Computed properties of Hf2ReS3Se2Te (Cm)

Hf2ReS3Se2Te was modelled from Mo3S3Se2Te (Cm; itself made from MoS2 by substitution) by replacing Mo by Hf, then replacing 33.3% of the Hf by Re in an ordered pattern.

We optimised the atoms and lattice with plane-wave r2SCAN+rVV10 in VASP, keeping the symmetry. We then ran vdW-DF2 (VASP) and all-electron PBEsol (Elk) on the result. For comparison we relaxed it with rev-vdW-DF2 (VASP).

Computing times, on virtual CPUs of a shared Intel Xeon server
Method | k-points | One run
r2SCAN+rVV10 (VASP) | 9×5×9 | not given
rev-vdW-DF2 (VASP) | 9×5×9 | not given
vdW-DF2 (VASP) | 9×5×9 | not given
PBEsol (Elk) | 9×5×9 | 1.7 h on 8 CPUs
One run is the wall time to compute the 9-atom cell from scratch, at fixed geometry with those k-points, plus any analysis of its bands, orbitals and charges, which differs between methods.

The formation energy's elemental references include the S8 molecule. vdW-DF2 is the second nonlocal van der Waals functional, made for molecules. The density of states is a broadened average over interpolated bands, and can be 20% or more from the value at the Fermi level itself.

data_Hf2ReS3Se2Te
_symmetry_space_group_name_H-M 'Cm'
_symmetry_Int_Tables_number 8
_cell_length_a 18.178
_cell_length_b 3.387
_cell_length_c 6.957
_cell_angle_alpha 90
_cell_angle_beta 106.68
_cell_angle_gamma 90
loop_
_atom_site_label
_atom_site_fract_x
_atom_site_fract_y
_atom_site_fract_z
S1 0.7989 0 0.2246
S2 0.133 0 0.2398
S3 0.0765 0 0.767
Se1 0.4831 0 0.2626
Se2 0.4258 0 0.7656
Re1 0.005 0 0.0104
Hf1 0.3439 0 0.0223
Hf2 0.6564 0 0.0004
Te1 0.7434 0 0.7012

Property | r2SCAN+rVV10 | rev-vdW-DF2 | vdW-DF2 | PBEsol
Formation energy (eV/atom) | −1.088 | −0.994 | n/a | n/a
Volume per atom (Å³) | 22.80 | 22.45 | n/a | n/a
Density of states within 0.4 eV of E_F (states/eV per atom) | 0.21 | 0.25 | 0.25 | 0.25

It has no band gap in r2SCAN+rVV10.